Computed properties of Ba6HfZr3O14 (Amm2)

Ba6HfZr3O14 was derived from Ba3Hf2O7 (I4/mmm) by replacing 75% of the Hf by Zr in an ordered pattern.

How was it computed?
The geometry is from r2SCAN (VASP, 520 eV cutoff) under symmetry constraints. Single-point runs followed with the hybrid HSE06 (VASP). Values from PBEsol (VASP) follow a separate relaxation.

Computing times, on virtual CPUs of a shared Intel Xeon server
Method | k-points | One run
r2SCAN (VASP) | 4×4×4 | 2.9 min on 16 CPUs
PBEsol (VASP) | 4×4×4 | 3 min on 8 CPUs
r2SCANh (VASP) | 2×2×2 | 13 min on 16 CPUs
HSE06 (VASP) | 2×2×2 | 10 min on 16 CPUs
One run is the wall time to compute the 24-atom cell from scratch, at fixed geometry with those k-points, plus any analysis of its bands, orbitals and charges, which differs between methods.

Where are the atoms?
data_Ba6HfZr3O14
_symmetry_space_group_name_H-M 'Amm2'
_symmetry_Int_Tables_number 38
_cell_length_a 5.93
_cell_length_b 5.93
_cell_length_c 21.837
_cell_angle_alpha 90
_cell_angle_beta 90
_cell_angle_gamma 90
loop_
_atom_site_label
_atom_site_fract_x
_atom_site_fract_y
_atom_site_fract_z
O1 0 0 0.5008
O2 0.5 0 0.0002
O3 0 0 0.307
O4 0.5 0 0.8068
O5 0.5 0 0.193
O6 0 0 0.6921
O7 0.2484 0.2515 0.0961
O8 0.25 0.25 0.4039
Ba1 0 0 0.0003
Ba2 0.5 0 0.5003
Ba3 0 0 0.1859
Ba4 0.5 0 0.6858
Ba5 0.5 0 0.3139
Ba6 0 0 0.8134
Zr1 0 0 0.4031
Zr2 0.5 0 0.9027
Zr3 0.5 0 0.0972
Hf1 0 0 0.5971

What does the calculation predict?
Method | Band gap (eV) | Formation energy (eV/atom) | Volume per atom (Å³) | Harmonic-mean electron mass (m_e)
r2SCAN | 3.77 | −3.549 | 16.00 | 0.552
HSE06 | 4.76 | n/a | n/a | n/a
PBEsol | 3.20 | −3.331 | 15.69 | 0.518

In r2SCAN the gap is direct in this ordered cell; the valence edge is mainly O p; the conduction edge is mainly Zr d.

What is known of its stability?
At 0 K, the machine-learned potential MACE-MPA-0 finds a vibration that is very soft or unstable.